Relaxed structures: NaN3

In NaN3, every Na atom was replaced by Li, K or Cs. Each began in the structure of NaN3, and the atoms and the lattice relaxed within its symmetry.

NaN3 (R-3m), relaxed in TPSS (VASP):
{"group": "R-3m", "cell": {"a": 3.731, "c": 15.315}, "sites": [["N", "3b", 0, 0, 0.5], ["N", "6c", 0, 0, 0.4226], ["Na", "3a", 0, 0, 0]]}

NaN3 (R-3m), relaxed in SCAN+rVV10 (VASP):
{"group": "R-3m", "cell": {"a": 3.532, "c": 15.254}, "sites": [["N", "3a", 0, 0, 0], ["N", "6c", 0, 0, 0.0772], ["Na", "3b", 0, 0, 0.5]]}

NaN3 (R-3m), relaxed in HSEsol (VASP):
{"group": "R-3m", "cell": {"a": 3.621, "c": 15.181}, "sites": [["N", "3a", 0, 0, 0], ["N", "6c", 0, 0, 0.077], ["Na", "3b", 0, 0, 0.5]]}

LiN3 (R-3m), relaxed in SCAN+rVV10 (VASP):
{"group": "R-3m", "cell": {"a": 3.199, "c": 14.245}, "sites": [["Li", "3a", 0, 0, 0], ["N", "3b", 0, 0, 0.5], ["N", "6c", 0, 0, 0.4174]]}

LiN3 (R-3m), relaxed in HSEsol (VASP):
{"group": "R-3m", "cell": {"a": 3.23, "c": 14.203}, "sites": [["Li", "3a", 0, 0, 0], ["N", "3b", 0, 0, 0.5], ["N", "6c", 0, 0, 0.4177]]}

LiN3 (R-3m), relaxed in LDA (SIESTA):
{"group": "R-3m", "cell": {"a": 3.14, "c": 14.187}, "sites": [["Li", "3a", 0, 0, 0], ["N", "3b", 0, 0, 0.5], ["N", "6c", 0, 0, 0.4158]]}

KN3 (R-3m), relaxed in SCAN+rVV10 (VASP):
{"group": "R-3m", "cell": {"a": 4.072, "c": 16.322}, "sites": [["K", "3b", 0, 0, 0.5], ["N", "3a", 0, 0, 0], ["N", "6c", 0, 0, 0.0722]]}

KN3 (R-3m), relaxed in HSEsol (VASP):
{"group": "R-3m", "cell": {"a": 4.149, "c": 16.115}, "sites": [["K", "3a", 0, 0, 0], ["N", "3b", 0, 0, 0.5], ["N", "6c", 0, 0, 0.4273]]}

KN3 (R-3m), relaxed in LDA (SIESTA):
{"group": "R-3m", "cell": {"a": 3.973, "c": 15.969}, "sites": [["K", "3a", 0, 0, 0], ["N", "3b", 0, 0, 0.5], ["N", "6c", 0, 0, 0.4249]]}

CsN3 (R-3m), relaxed in LDA (GPAW):
{"group": "R-3m", "cell": {"a": 4.522, "c": 16.787}, "sites": [["Cs", "3a", 0, 0, 0], ["N", "3b", 0, 0, 0.5], ["N", "6c", 0, 0, 0.43]]}

CsN3 (R-3m), relaxed in TPSS (VASP):
{"group": "R-3m", "cell": {"a": 4.855, "c": 17.04}, "sites": [["Cs", "3a", 0, 0, 0], ["N", "3b", 0, 0, 0.5], ["N", "6c", 0, 0, 0.4302]]}

CsN3 (R-3m), relaxed in SCAN+rVV10 (VASP):
{"group": "R-3m", "cell": {"a": 4.663, "c": 17.071}, "sites": [["Cs", "3b", 0, 0, 0.5], ["N", "3a", 0, 0, 0], ["N", "6c", 0, 0, 0.0692]]}

CsN3 (R-3m), relaxed in HSEsol (VASP):
{"group": "R-3m", "cell": {"a": 4.697, "c": 16.837}, "sites": [["Cs", "3a", 0, 0, 0], ["N", "3b", 0, 0, 0.5], ["N", "6c", 0, 0, 0.4303]]}
